K2AsBr5 (C2)

This crystal was modelled from K2SbBr5 (C2) by replacing Sb by As.

Our DFT code relaxed the cell in r2SCAN, with our DFT code's soft PAW datasets, plane waves to 500 eV, Gaussian smearing of 0.02 eV. That geometry also served for the hybrid HSE06 (our DFT code). A copy was also relaxed with PBEsol (our DFT code) and the machine-learned potential MACE-MPA-0.

Computing times, on virtual CPUs of a shared AMD EPYC server
Method | k-points | One run
r2SCAN (our DFT code) | 5×5×3 | 94 s on 1 CPU
PBEsol (our DFT code) | 5×5×3 | 40 s on 1 CPU
r2SCAN+D3(BJ) (our DFT code) | 5×5×3 | 1.7 min on 2 CPUs
rMS-RPBEl (VASP) | 5×5×3 | not given
HSE06 (our DFT code) | 3×3×2 | 66 s on 1 CPU
HSEsol (our DFT code) | 3×3×2 | 66 s on 1 CPU
MACE-MPA-0 | n/a | under 1 s on 1 CPU
One run is the wall time to compute the 8-atom cell from scratch, at fixed geometry with those k-points, plus any analysis of its bands, orbitals and charges, which differs between methods.

A machine-learned potential finds that this structure, once disturbed, distorts and gains at least 7 meV per atom. The formation energy's elemental references include the Br2 molecule.

Property | r2SCAN | HSE06 | PBEsol | MACE-MPA-0
Band gap (eV) | 2.33 | 2.87 | 1.94 | n/a
Formation energy (eV/atom) | −1.313 | n/a | −1.202 | −1.258
Volume per atom (Å³) | 41.22 | n/a | 40.13 | 42.84
Long-wavelength refractive index | 1.70 | n/a | 1.77 | n/a
Highest TO phonon at Γ (cm⁻¹) | 238 | n/a | 230 | 223

In r2SCAN the gap is nearly direct; the valence edge is mainly Br p; the conduction edge is mainly As p and Br p. rMS-RPBEl in the program VASP disagrees on the volume per atom, giving 48.32 Å³.

At 0 K, r2SCAN finds a vibration that is very soft or unstable.

The crystal is monoclinic (C2). Its primitive cell in extended XYZ format, in Å:
8
Lattice="6.9231 -3.0916 0.0888 6.9231 3.0916 0.0888 -4.925 0 7.6396" pbc="T T T"
K -0.762 0.022 5.725
K 9.683 0.022 2.092
Br 6.923 -0.491 0.089
Br -0.944 -0.1 2.454
Br 9.865 -0.1 5.363
Br 2.471 0.023 0.983
Br 6.451 0.023 6.834
As 6.923 -2.903 0.089

K has 6 Br at 3.27 to 3.45 Å; As has 5 Br at 2.41 to 2.66 Å.